Relaxed structures from a DFT study of Ge on Si's site in Si3N4 (P31c)

They can include metastable forms and reference structures, such as a clean host or a free molecule. Learned potentials proposed many of the starting structures, and made any amorphous part.

A periodic cell (GeN48Si35, charge +2), relaxed in HSE06:
84
Lattice="3.8763 -6.7139 5.6197 -7.7525 0 5.6197 -3.8763 -6.7139 -5.6197" pbc="T T T"
N -3.854 -6.735 -3.982
N -2.659 -8.87 -2.631
N -6.324 -6.687 -2.586
N -2.623 -4.559 -2.581
N -1.7 -11.275 -1.398
N -8.781 -6.382 -1.261
N -0.999 -6.204 -1.267
N -4.971 -9.338 -1.244
Si -3.538 -8.369 -1.25
N -3.861 -6.684 -1.184
Si -5.507 -6.137 -1.158
Si -2.573 -5.527 -1.15
N -5.58 -4.402 -1.239
N -1.148 -2.619 -1.231
N -0.885 -8.651 -0.397
Ge -1.319 -10.299 0
Si -6.161 -9.594 0.003
Si -7.971 -7.27 0.004
Si -0.309 -7.079 0.029
Si -5.211 -3.277 0.024
Si -2.31 -2.87 0.042
N -2.402 -8.678 0.113
N -6.325 -6.752 0.216
N -2.695 -4.549 0.241
N -5.523 -9.028 1.534
N -8.783 -6.994 1.53
N -5.034 -4.096 1.547
N -1.149 -10.915 1.644
Si -10.287 -7.848 1.62
Si -5.504 -7.29 1.637
N -1.064 -6.907 1.564
N -3.875 -6.71 1.648
N -1.675 -2.309 1.562
Si 0.339 -11.773 1.711
Si -2.53 -7.775 1.681
Si -3.563 -4.998 1.667
Si -1.623 -0.582 1.651
N -7.75 -4.457 2.434
N -3.868 -11.201 2.491
N 0.001 -4.482 2.495
Si 1.565 -3.842 2.75
Si -4.092 -12.889 2.816
Si -5.223 -10.188 2.769
Si -7.97 -6.133 2.796
Si -6.177 -3.83 2.803
Si -1.333 -3.439 2.827
Si -2.315 -10.562 2.865
Si -0.233 -6.146 2.853
Si -9.066 -3.448 2.895
N -6.519 -11.315 3.015
N -2.648 -8.859 2.997
N 1.373 -6.795 2.994
N -6.344 -6.705 3.015
N -2.623 -4.583 3.049
N -6.552 -2.148 3.023
N -4.974 -9.371 4.333
N -5.585 -4.421 4.338
Si -6.459 -12.341 4.401
Si -3.495 -8.382 4.432
N -3.881 -6.713 4.45
N -1.039 -6.409 4.367
Si 2.227 -6.278 4.396
Si -5.521 -6.154 4.43
Si -2.562 -5.575 4.464
Si -7.411 -1.729 4.462
N -0.002 -8.946 5.326
N -3.857 -2.239 5.306
Si -0.232 -7.268 5.64
Si -5.202 -3.288 5.595
Si -5.69 -9.857 5.741
N -6.642 -11.246 5.798
N -2.627 -8.828 5.835
N -6.364 -6.858 5.783
N 1.428 -6.76 5.835
N -2.662 -4.567 5.845
N -6.467 -2.122 5.827
N -5.044 -4.122 7.115
N -5.513 -9.061 7.184
Si -5.522 -7.306 7.231
N -1.037 -7.016 7.168
Si -3.574 -5.022 7.243
Si -2.563 -7.838 7.268
N -3.896 -6.725 7.252
N -3.873 -6.752 10.067

A periodic cell (GeN48Si35), relaxed in DD-RSH-CAM:
84
Lattice="3.8763 -6.7139 5.6197 -7.7525 0 5.6197 -3.8763 -6.7139 -5.6197" pbc="T T T"
N -3.87 -6.725 -3.977
N -2.683 -8.866 -2.599
N -6.329 -6.676 -2.598
N -2.603 -4.612 -2.598
N -1.699 -11.173 -1.342
N -5.044 -9.332 -1.282
N -8.783 -6.406 -1.268
N -1.027 -6.402 -1.268
N -1.161 -2.618 -1.27
Si -3.581 -8.402 -1.181
N -3.883 -6.699 -1.18
Si -5.512 -6.126 -1.167
Si -2.557 -5.588 -1.166
N -5.581 -4.393 -1.248
Ge -1.347 -10.007 -0.009
Si -6.182 -9.597 0.005
Si -7.976 -7.266 0.009
Si -0.21 -7.244 0.008
Si -5.224 -3.266 0.016
Si -2.308 -2.884 0.008
N -2.674 -8.777 0.214
N -6.329 -6.749 0.212
N -2.685 -4.57 0.213
N -5.567 -9.028 1.54
N -8.781 -7.017 1.542
N -1.033 -7.019 1.533
N -5.038 -4.086 1.542
N -1.687 -2.315 1.538
N -1.153 -10.846 1.604
Si -10.308 -7.844 1.64
Si -2.573 -7.821 1.641
Si -5.51 -7.292 1.642
Si -3.569 -5.005 1.643
Si -1.629 -0.579 1.641
Si 0.321 -11.74 1.657
N -3.887 -6.7 1.651
N -3.876 -11.186 2.517
N -7.747 -4.475 2.515
N -0.013 -4.486 2.494
Si -4.1 -12.869 2.82
Si -2.311 -10.54 2.842
Si -5.223 -10.154 2.817
Si -7.975 -6.157 2.821
Si -0.228 -6.169 2.814
Si -6.181 -3.824 2.816
Si 1.555 -3.842 2.786
Si -9.09 -3.44 2.818
Si -1.353 -3.446 2.811
N -6.499 -11.32 3.02
N -2.677 -8.848 3.02
N -6.328 -6.678 3.024
N 1.407 -6.72 3.012
N -2.626 -4.608 3.022
N -6.557 -2.139 3.02
N -5.021 -9.339 4.349
N -1.028 -6.407 4.349
N -5.556 -4.394 4.34
Si -6.443 -12.307 4.448
Si -3.557 -8.411 4.45
Si 2.24 -6.173 4.426
Si -5.502 -6.127 4.448
N -3.875 -6.712 4.455
Si -2.56 -5.589 4.451
Si -7.436 -1.708 4.451
N -7.701 -8.908 5.297
N -0.001 -8.949 5.328
N -3.875 -2.234 5.324
Si -6.165 -9.599 5.625
Si -0.224 -7.266 5.629
Si -5.217 -3.271 5.616
N -6.581 -11.281 5.828
N -2.615 -8.808 5.833
N 1.428 -6.753 5.826
N -6.319 -6.72 5.838
N -2.681 -4.569 5.831
N -6.492 -2.11 5.829
N -5.041 -4.095 7.141
N -5.544 -9.034 7.152
N -1.027 -7.011 7.16
Si -2.558 -7.829 7.263
Si -5.504 -7.298 7.253
N -3.877 -6.71 7.267
Si -3.568 -5.009 7.259
N -3.876 -6.725 10.071

A periodic cell (GeN48Si35, charge -1, net moment 1 μB), relaxed in DD-RSH-CAM:
84
Lattice="3.8763 -6.7139 5.6197 -7.7525 0 5.6197 -3.8763 -6.7139 -5.6197" pbc="T T T"
N -3.857 -6.733 -3.981
N -2.674 -8.878 -2.595
N -6.335 -6.669 -2.604
N -2.579 -4.624 -2.592
N -1.449 -11.294 -1.556
N -5.032 -9.315 -1.277
N -8.779 -6.402 -1.272
N -1.035 -6.408 -1.263
N -1.15 -2.637 -1.273
Si -3.575 -8.366 -1.176
N -3.903 -6.663 -1.207
Si -5.521 -6.105 -1.172
Si -2.559 -5.585 -1.156
N -5.609 -4.374 -1.214
Ge -1.549 -10.095 -0.012
Si -6.172 -9.595 0.003
Si -7.973 -7.262 0
Si -0.266 -7.303 0.021
Si -5.227 -3.244 0.025
Si -2.3 -2.878 0.009
N -2.683 -8.559 0.226
N -6.33 -6.74 0.212
N -2.687 -4.558 0.221
N -5.572 -9.018 1.542
N -8.775 -7.03 1.537
N -5.03 -4.057 1.547
N -1.673 -2.308 1.538
Si -10.302 -7.859 1.642
Si -5.516 -7.278 1.648
N -1.042 -6.978 1.559
Si -1.619 -0.563 1.633
Si 0.321 -11.738 1.669
N -1.116 -10.835 1.691
Si -2.585 -7.751 1.677
N -3.916 -6.647 1.705
Si -3.568 -4.975 1.661
N -3.864 -11.167 2.528
N -7.741 -4.486 2.506
N 0.016 -4.489 2.52
Si -4.101 -12.85 2.818
Si -5.22 -10.148 2.82
Si -7.99 -6.165 2.828
Si -0.213 -6.175 2.827
Si 1.602 -3.86 2.768
Si -6.182 -3.832 2.807
Si -9.086 -3.451 2.806
Si -1.32 -3.437 2.82
Si -2.298 -10.516 2.863
N -6.47 -11.338 3.005
N -2.697 -8.824 3.034
N 1.378 -6.822 3.009
N -6.347 -6.686 3.029
N -2.61 -4.586 3.034
N -6.55 -2.152 3.015
N -5.558 -4.403 4.327
Si -6.454 -12.314 4.448
N -5.057 -9.331 4.355
N -1.031 -6.401 4.357
Si 2.281 -6.225 4.359
Si -3.585 -8.408 4.463
N -3.886 -6.703 4.475
Si -5.522 -6.14 4.455
Si -2.562 -5.581 4.459
Si -7.419 -1.737 4.454
N -7.786 -8.964 5.342
N 0.005 -8.937 5.335
N -3.86 -2.225 5.295
Si -6.234 -9.616 5.621
Si -0.209 -7.247 5.627
Si -5.196 -3.269 5.585
N -6.571 -11.31 5.837
N -2.624 -8.796 5.838
N -6.352 -6.76 5.826
N 1.45 -6.74 5.804
N -2.678 -4.565 5.838
N -6.476 -2.128 5.828
N -5.543 -9.061 7.135
N -5.032 -4.087 7.085
Si -5.523 -7.33 7.236
N -1.025 -7.001 7.158
Si -2.562 -7.821 7.268
N -3.894 -6.716 7.271
Si -3.581 -5.01 7.271
N -3.844 -6.778 10.071

A periodic cell (GeN48Si35, charge -2), relaxed in DD-RSH-CAM:
84
Lattice="3.8763 -6.7139 5.6197 -7.7525 0 5.6197 -3.8763 -6.7139 -5.6197" pbc="T T T"
N -3.86 -6.71 -3.998
N -2.698 -8.86 -2.617
N -6.332 -6.696 -2.586
N -2.643 -4.57 -2.627
N -1.644 -11.248 -1.38
N -5.043 -9.29 -1.302
N -8.791 -6.432 -1.252
N -1.028 -6.356 -1.283
N -1.148 -2.632 -1.289
Si -3.55 -8.361 -1.179
N -3.873 -6.663 -1.203
Si -5.5 -6.128 -1.162
Si -2.552 -5.552 -1.196
N -5.562 -4.393 -1.181
Si -6.149 -9.595 0.005
Si -7.964 -7.274 0.015
Si -0.202 -7.306 -0.035
Si -2.29 -2.87 0.002
Si -5.206 -3.254 0.05
Ge -2.694 -10.75 0.214
N -2.734 -8.761 0.215
N -6.313 -6.76 0.217
N -2.683 -4.55 0.205
N -8.761 -7.027 1.543
N -1.028 -7.003 1.51
N -1.664 -2.311 1.532
Si 0.242 -11.682 1.605
N -1.282 -10.937 1.643
N -5.563 -9.033 1.558
Si -10.305 -7.833 1.639
Si -2.538 -7.849 1.61
Si -3.541 -5.01 1.645
N -5.011 -4.077 1.565
Si -1.608 -0.57 1.639
Si -5.484 -7.291 1.653
N -3.866 -6.695 1.666
N -7.744 -4.469 2.494
N 0.021 -4.484 2.508
N -3.869 -11.179 2.668
Si -7.969 -6.153 2.822
Si -0.21 -6.182 2.784
Si -6.177 -3.827 2.814
Si 1.61 -3.837 2.83
Si -9.107 -3.433 2.77
Si -1.311 -3.438 2.81
Si -4.099 -12.866 2.853
Si -2.284 -10.53 2.926
Si -5.22 -10.143 2.862
N -6.474 -11.338 3.015
N -2.649 -8.834 3.044
N 1.394 -6.807 2.992
N -6.308 -6.641 3.016
N -2.595 -4.598 3.02
N -6.534 -2.14 3.012
N -1.021 -6.422 4.331
N -5.545 -4.378 4.337
N -5.011 -9.322 4.364
Si 2.273 -6.213 4.352
Si -2.539 -5.586 4.446
Si -7.418 -1.725 4.443
Si -6.453 -12.297 4.466
Si -3.56 -8.404 4.455
N -3.863 -6.697 4.461
Si -5.498 -6.115 4.465
N -7.669 -8.841 5.154
N 0.01 -8.936 5.347
N -3.851 -2.238 5.324
Si -6.28 -9.564 5.579
Si -0.205 -7.244 5.622
Si -5.199 -3.267 5.62
N -6.562 -11.285 5.832
N -2.598 -8.793 5.841
N 1.469 -6.792 5.794
N -2.669 -4.565 5.827
N -6.474 -2.108 5.824
N -6.32 -6.628 5.859
N -5.54 -9.033 7.114
N -5.012 -4.072 7.143
Si -5.512 -7.308 7.213
N -1.011 -6.99 7.162
Si -2.55 -7.813 7.265
N -3.873 -6.706 7.263
Si -3.556 -5.004 7.263
N -3.85 -6.757 10.048

A periodic cell (GeN48Si35, charge +1, net moment 1 μB), relaxed in DD-RSH-CAM:
84
Lattice="3.8763 -6.7139 5.6197 -7.7525 0 5.6197 -3.8763 -6.7139 -5.6197" pbc="T T T"
N -3.87 -6.726 -3.977
N -2.674 -8.865 -2.596
N -6.326 -6.671 -2.598
N -2.603 -4.612 -2.596
N -1.689 -11.179 -1.36
N -5.046 -9.335 -1.286
N -8.78 -6.407 -1.274
N -1.03 -6.408 -1.279
N -1.161 -2.616 -1.265
Si -3.593 -8.401 -1.193
N -3.885 -6.703 -1.178
Si -5.515 -6.13 -1.163
Si -2.574 -5.585 -1.165
N -5.576 -4.397 -1.243
Ge -1.444 -10.062 0.013
Si -6.184 -9.595 0.001
Si -7.978 -7.268 0.005
Si -0.213 -7.134 0.028
Si -5.224 -3.265 0.019
Si -2.31 -2.885 0.011
N -2.686 -8.772 0.213
N -6.332 -6.749 0.214
N -2.682 -4.573 0.215
N -5.563 -9.027 1.536
N -8.783 -7.015 1.537
N -1.024 -7.033 1.539
N -5.038 -4.088 1.541
N -1.687 -2.315 1.537
N -1.14 -10.833 1.617
Si -10.307 -7.846 1.636
Si -2.585 -7.823 1.648
Si -5.513 -7.292 1.64
Si -3.571 -5.005 1.645
Si -1.629 -0.581 1.645
Si 0.333 -11.751 1.659
N -3.888 -6.702 1.65
N -3.872 -11.188 2.519
N -7.75 -4.471 2.515
N -0.016 -4.49 2.494
Si -4.096 -12.876 2.816
Si -5.222 -10.159 2.799
Si -7.973 -6.153 2.802
Si -0.228 -6.166 2.836
Si -6.179 -3.817 2.811
Si 1.55 -3.838 2.766
Si -9.09 -3.441 2.838
Si -1.357 -3.446 2.808
Si -2.313 -10.542 2.863
N -6.504 -11.313 3.023
N -2.68 -8.85 3.022
N -6.335 -6.686 3.029
N 1.408 -6.716 3.012
N -2.621 -4.614 3.021
N -6.564 -2.139 3.018
N -5.03 -9.331 4.338
N -5.558 -4.391 4.333
Si -6.437 -12.318 4.438
N -1.031 -6.411 4.355
Si 2.247 -6.191 4.429
Si -5.496 -6.117 4.438
Si -3.548 -8.398 4.451
N -3.877 -6.708 4.455
Si -2.559 -5.586 4.454
Si -7.433 -1.709 4.454
N -0.001 -8.95 5.332
N -3.875 -2.234 5.323
N -7.7 -8.903 5.388
Si -6.074 -9.656 5.644
Si -0.223 -7.268 5.632
Si -5.215 -3.271 5.612
N -6.566 -11.292 5.828
N -2.622 -8.811 5.835
N -6.318 -6.702 5.838
N 1.428 -6.749 5.831
N -2.679 -4.567 5.831
N -6.49 -2.112 5.829
N -5.041 -4.101 7.135
N -5.567 -9.032 7.158
N -1.028 -7.012 7.159
Si -2.558 -7.828 7.265
Si -5.5 -7.282 7.255
N -3.878 -6.71 7.265
Si -3.565 -5.008 7.254
N -3.872 -6.726 10.07

A periodic cell (GeN48Si35, charge +2), relaxed in DD-RSH-CAM:
84
Lattice="3.8763 -6.7139 5.6197 -7.7525 0 5.6197 -3.8763 -6.7139 -5.6197" pbc="T T T"
N -3.851 -6.731 -3.985
N -2.668 -8.87 -2.634
N -6.319 -6.678 -2.594
N -2.618 -4.568 -2.591
N -1.701 -11.272 -1.398
Si -3.54 -8.367 -1.25
N -8.779 -6.386 -1.261
N -1.006 -6.211 -1.272
N -4.975 -9.334 -1.244
N -3.864 -6.684 -1.187
Si -5.508 -6.136 -1.161
Si -2.576 -5.528 -1.156
N -5.577 -4.401 -1.234
N -1.149 -2.619 -1.234
N -0.903 -8.646 -0.375
Ge -1.337 -10.299 0.009
Si -6.163 -9.594 0.006
Si -7.97 -7.273 0.005
Si -0.32 -7.076 0.029
Si -5.208 -3.277 0.03
Si -2.309 -2.871 0.042
N -2.408 -8.672 0.118
N -6.321 -6.762 0.209
N -2.704 -4.547 0.232
N -5.524 -9.028 1.535
N -8.784 -6.995 1.528
Si -10.288 -7.849 1.617
Si -5.503 -7.29 1.636
N -1.064 -6.904 1.568
N -3.875 -6.71 1.646
N -5.034 -4.097 1.551
N -1.674 -2.31 1.561
Si -1.619 -0.583 1.647
Si 0.338 -11.77 1.702
N -1.151 -10.915 1.652
Si -2.531 -7.771 1.685
Si -3.562 -4.998 1.662
N -3.867 -11.202 2.506
N -7.748 -4.457 2.457
N 0 -4.481 2.513
Si -4.09 -12.888 2.818
Si -5.219 -10.188 2.771
Si -7.973 -6.133 2.795
Si -6.176 -3.829 2.809
Si 1.563 -3.841 2.751
Si -1.334 -3.438 2.829
Si -2.317 -10.561 2.874
Si -0.231 -6.144 2.855
Si -9.067 -3.45 2.894
N -6.507 -11.325 3.006
N -2.656 -8.858 2.997
N 1.383 -6.778 2.989
N -6.344 -6.692 3.008
N -2.616 -4.592 3.04
N -6.562 -2.149 3.018
N -4.964 -9.378 4.335
N -5.583 -4.423 4.343
Si -6.457 -12.341 4.397
Si -3.494 -8.38 4.434
N -3.882 -6.712 4.447
N -1.035 -6.412 4.369
Si 2.232 -6.273 4.397
Si -5.523 -6.158 4.428
Si -2.56 -5.579 4.459
Si -7.412 -1.727 4.46
N 0 -8.947 5.343
N -3.858 -2.24 5.322
Si -0.23 -7.27 5.644
Si -5.201 -3.287 5.6
Si -5.682 -9.86 5.74
N -6.634 -11.243 5.792
N -2.616 -8.821 5.832
N -6.372 -6.868 5.777
N 1.432 -6.773 5.828
N -2.673 -4.566 5.835
N -6.461 -2.114 5.82
N -5.043 -4.123 7.119
N -5.508 -9.064 7.181
Si -5.524 -7.308 7.226
N -1.036 -7.016 7.17
N -3.899 -6.724 7.246
Si -3.572 -5.023 7.239
Si -2.564 -7.835 7.266
N -3.871 -6.751 10.06
